CoMnNiS4 (Imma)

The starting structure is that of NiCo2S4 (Fd-3m), with half of the Co replaced by Mn in one ordered arrangement.

We optimised the atoms and lattice with plane-wave PBE in VASP, keeping the symmetry. For comparison we relaxed it with the machine-learned potential MACE-MPA-0.

Computing times, on virtual CPUs of a shared server
Method | k-points | One run
PBE (VASP) | 7×7×7 | 5.2 min on 16 CPUs
MACE-MPA-0 | n/a | under 1 s on 1 CPU
One run is the wall time to compute the 14-atom cell from scratch, at fixed geometry with those k-points, plus any analysis of its bands, orbitals and charges, which differs between methods.

The formation energy's elemental references include antiferromagnetic fcc Mn and the S8 molecule. Bulk CoMnNiS4 was computed with parallel spins. At its relaxed geometry under PBE, one antiparallel start ends about 70 meV per magnetic atom higher, and no other order was tried.

The crystal is orthorhombic (Imma). Its primitive cell in extended XYZ format, in Å:
14
Lattice="-3.3123 3.3926 4.7372 3.3123 -3.3926 4.7372 3.3123 3.3926 -4.7372" pbc="T T T"
S 0 0.064 7.011
S 1.792 1.696 -0.044
S 4.833 1.696 -0.044
S 0 3.457 2.463
S -1.521 1.696 4.782
S 3.312 -0.064 2.274
S 3.312 3.328 -2.274
S 1.521 1.696 4.782
Mn 1.656 -1.696 2.369
Mn 1.656 1.696 -2.369
Co 3.312 0 0
Co 0 0 4.737
Ni 3.312 1.696 3.546
Ni 0 1.696 1.191

At 0 K, MACE-MPA-0 finds no imaginary vibration at the zone centre.

Property | Method and value
Formation energy (eV/atom) | PBE gives −0.530, MACE-MPA-0 gives −0.541
Spin moment per atom (μB) | PBE gives 0.33
Volume per atom (Å³) | PBE gives 15.21, MACE-MPA-0 gives 15.31
Bulk modulus (GPa) | MACE-MPA-0 gives 108

It has no band gap in PBE, and the states at the Fermi level are mainly Co d, Ni d and S p.